Relaxed structures: Li3Ag

Films of Li3Ag with (110) faces were cut to different thicknesses. Each has the bulk's composition, and bare surfaces. The in-plane lattice was held at the bulk's, and all atoms relaxed.

The (110) surface of Li3Ag (Fm-3m), 4.5 Å film, relaxed in PBEsol (GPAW):
8
Lattice="4.5241 0 0 0 6.398 0 0 0 15.2632" pbc="T T F"
Li 0 1.735 6.135
Li 0 4.663 6.135
Li 2.262 0 6.763
Ag 2.262 3.199 7.001
Ag 0 0 8.262
Li 0 3.199 8.5
Li 2.262 1.464 9.128
Li 2.262 4.934 9.128

The (110) surface of Li3Ag (Fm-3m), 6.8 Å film, relaxed in PBEsol (GPAW):
12
Lattice="4.5241 0 0 0 6.398 0 0 0 17.5265" pbc="T T F"
Li 0 1.686 6.447
Li 0 4.712 6.447
Li 2.262 0 6.59
Ag 2.262 3.199 6.748
Ag 0 0 8.763
Li 2.262 1.543 8.763
Li 0 3.199 8.763
Li 2.262 4.855 8.763
Ag 2.262 3.199 10.778
Li 2.262 0 10.936
Li 0 1.686 11.079
Li 0 4.712 11.079

The (110) surface of Li3Ag (Fm-3m), 9.1 Å film, relaxed in PBEsol (GPAW):
16
Lattice="4.5241 0 0 0 6.398 0 0 0 19.7897" pbc="T T F"
Li 0 1.693 6.172
Li 0 4.705 6.172
Li 2.262 0 6.792
Ag 2.262 3.199 6.786
Ag 0 0 8.48
Li 0 3.199 8.493
Li 2.262 1.606 8.977
Li 2.262 4.792 8.977
Li 0 1.593 10.813
Li 0 4.805 10.813
Li 2.262 0 11.296
Ag 2.262 3.199 11.309
Ag 0 0 13.004
Li 0 3.199 12.998
Li 2.262 1.506 13.618
Li 2.262 4.892 13.618

The (110) surface of Li3Ag (Fm-3m), 11.3 Å film, relaxed in PBEsol (GPAW):
20
Lattice="4.5241 0 0 0 6.398 0 0 0 22.0529" pbc="T T F"
Li 0 1.707 6.365
Li 0 4.691 6.365
Li 2.262 0 6.671
Ag 2.262 3.199 6.785
Ag 0 0 8.606
Li 2.262 1.573 8.838
Li 0 3.199 8.759
Li 2.262 4.825 8.838
Li 2.262 0 11.026
Li 0 1.558 11.026
Ag 2.262 3.199 11.026
Li 0 4.84 11.026
Li 2.262 1.573 13.215
Li 2.262 4.825 13.215
Li 0 3.199 13.294
Ag 0 0 13.447
Ag 2.262 3.199 15.268
Li 2.262 0 15.382
Li 0 1.707 15.688
Li 0 4.691 15.688
